Relaxed structures: In3Al2GaN6

One point defect at a time was put into In3Al2GaN6: Ga-on-Al antisite; In vacancy. The perfect cell has 36 atoms. Its lattice was held, and the atoms relaxed.

A neutral Ga-on-Al antisite in In3Al2GaN6 (P31m), 36-atom cell, relaxed in PBEsol (VASP):
{"group": "R3", "cell": {"a": 9.968, "c": 16.395}, "sites": [["Al", "3a", 0, 0, 0.2209], ["Al", "3a", 0, 0, 0.5541], ["Al", "9b", 0.0007, 0.3333, 0.2208], ["Ga", "3a", 0, 0, 0.8874], ["Ga", "9b", 0, 0.666, 0.8874], ["In", "9b", 0.1094, 0.2214, 0.3874], ["In", "9b", 0.1097, 0.2217, 0.0546], ["In", "9b", 0.11, 0.2226, 0.7202], ["N", "3a", 0, 0, 0.107], ["N", "3a", 0, 0, 0.4403], ["N", "3a", 0, 0, 0.7708], ["N", "9b", 0.0003, 0.3334, 0.4405], ["N", "9b", 0.0004, 0.6669, 0.437], ["N", "9b", 0.1055, 0.2194, 0.2548], ["N", "9b", 0.1055, 0.2196, 0.5879], ["N", "9b", 0.1084, 0.2248, 0.9225]]}

A neutral In vacancy in In3Al2GaN6 (P31m), 36-atom cell, spin-polarized, relaxed in PBEsol (VASP):
35
Lattice="0 -5.755 -5.4651 -4.9839 -2.8775 5.4651 -4.9839 2.8775 -5.4651" pbc="T T T"
N -5.02 -2.899 -5.771
Al -1.634 -4.812 -5.464
Al -4.985 0.991 -5.464
Ga -8.34 -4.815 -5.45
Al -4.981 -4.823 -5.426
Al -6.667 -1.902 -5.426
Ga -3.31 -1.911 -5.427
N -8.337 -4.813 -3.551
N -1.642 -4.809 -3.609
N -4.986 0.983 -3.609
N -4.98 -4.828 -3.542
N -6.671 -1.898 -3.542
N -3.291 -1.9 -3.483
In -6.694 -5.776 -2.706
In -3.254 -5.76 -2.701
In -8.349 -2.909 -2.706
In -4.992 -2.882 -2.725
In -1.601 -2.935 -2.707
In -6.616 0.062 -2.701
In -3.342 0.081 -2.707
N -6.606 -5.781 -0.539
N -3.323 -5.708 -0.536
N -5.026 -2.902 -0.547
N -1.618 -2.898 -0.537
N -8.31 -2.83 -0.539
N -6.605 -0.024 -0.536
N -3.319 0.048 -0.537
Al -4.985 -4.798 0.005
Al -6.647 -1.919 0.005
Ga -3.321 -1.917 0.005
N -4.982 -4.795 1.87
N -6.644 -1.917 1.87
N -3.326 -1.92 1.927
In -4.998 -2.886 2.717
N -5.023 -2.9 4.879
